Relaxed structures: MnGeO3

In MnGeO3, every Mn atom was replaced by Mg or Zn. Each began in the structure of MnGeO3, and the atoms and the lattice relaxed within its symmetry.

MgGeO3 (R-3), held on the lattice of MnGeO3, relaxed in PBEsol (Quantum ESPRESSO):
{"group": "R-3", "cell": {"a": 5.008, "c": 14.312}, "sites": [["Ge", "6c", 0, 0, 0.1553], ["Mg", "6c", 0, 0, 0.36], ["O", "18f", 0.0172, 0.3775, 0.4239]]}
